Crystal record: La5Te (P4/mmm)

La5Te was derived from Y5Te (P4/mmm) by replacing Y by La.

Method
Structure relaxed by r2SCAN in our DFT code. Relaxed separately: PBEsol (our DFT code).

Computing times, on virtual CPUs of a shared AMD EPYC server
Method | k-points | One run
r2SCAN (our DFT code) | 9×9×3 | 47 s on 1 CPU
PBEsol (our DFT code) | 9×9×3 | 36 s on 1 CPU
LAK (VASP) | 9×9×3 | not given
HSE06 (our DFT code) | 7×7×3 | 44 s on 4 CPUs
HISS (our DFT code) | 7×7×3 | 47 s on 4 CPUs
One run is the wall time to compute the 6-atom cell from scratch, at fixed geometry with those k-points, plus any analysis of its bands, orbitals and charges, which differs between methods.

The plasma energy is the unscreened one, from the bands' slopes on the Fermi surface, which was sampled on a fine grid of its own, and not on the k-mesh. It is not the plasmon's energy, which is shifted by transitions between bands. Among metals that have been measured, Drude fits to optical data mostly come within 10% of such values for simple and noble metals. They are up to about 40% lower for transition metals and their compounds, and lower still for strongly correlated ones. The mean over directions is a root mean square. The product ρλ of resistivity and mean free path follows from the Fermi surface alone, which was sampled on a fine grid of its own, and not on the k-mesh. It assumes one mean free path λ for all electrons, and gives neither ρ nor λ by itself. The smaller it is, the less resistivity a thin film's or wire's surfaces add. As a guide to real films it is rough: among metals that have been measured, fits to resistivity against thickness match it for some, and are larger for most, at times tenfold. The mean over directions is a harmonic one.

Structure
data_La5Te
_symmetry_space_group_name_H-M 'P4/mmm'
_symmetry_Int_Tables_number 123
_cell_length_a 4.036
_cell_length_b 4.036
_cell_length_c 13.191
_cell_angle_alpha 90
_cell_angle_beta 90
_cell_angle_gamma 90
loop_
_atom_site_label
_atom_site_fract_x
_atom_site_fract_y
_atom_site_fract_z
La1 0 0 0
La2 0 0 0.3627
La3 0.5 0.5 0.1845
Te1 0.5 0.5 0.5

Properties
Formation energy (eV/atom): r2SCAN gives −0.503, PBEsol gives −0.423
Volume per atom (Å³): r2SCAN gives 35.82, PBEsol gives 33.35
Drude plasma energy (mean over directions), in eV: r2SCAN gives 3.04, PBEsol gives 3.34
Resistivity times mean free path, ρλ (mean over directions), in 10⁻¹⁶ Ω m²: r2SCAN gives 17.3, PBEsol gives 14.0

It has no band gap in r2SCAN, and the states at the Fermi level are mainly La d. It has none in HSE06 or HISS either. WC in the program GPAW has no result, as it didn't converge within the allowed steps.

Stability
At 0 K, PBEsol finds an imaginary vibration in a supercell of 108 atoms, which may only come from too few k-points.